Relaxed structures: C

One point defect at a time was put into pure C: C vacancy; O interstitial. The perfect cell has 32 atoms. Its lattice was held, and the atoms relaxed.

A neutral O interstitial in C (R-3m), 32-atom cell, relaxed in rev-vdW-DF2 (VASP):
{"group": "R3m", "cell": {"a": 9.862, "c": 9.974}, "sites": [["C", "3a", 0, 0, 0.086], ["C", "3a", 0, 0, 0.4221], ["C", "9b", 0.0002, 0.5001, 0.4239], ["C", "9b", 0.0832, 0.1664, 0.0836], ["C", "9b", 0.0839, 0.1679, 0.7677], ["C", "9b", 0.167, 0.334, 0.4178], ["C", "9b", 0.1685, 0.0843, 0.7676], ["C", "9b", 0.1718, 0.0859, 0.4004], ["C", "18c", 0.0827, 0.4151, 0.0763], ["C", "18c", 0.0838, 0.417, 0.7504], ["O", "3a", 0, 0, 0.5632]]}
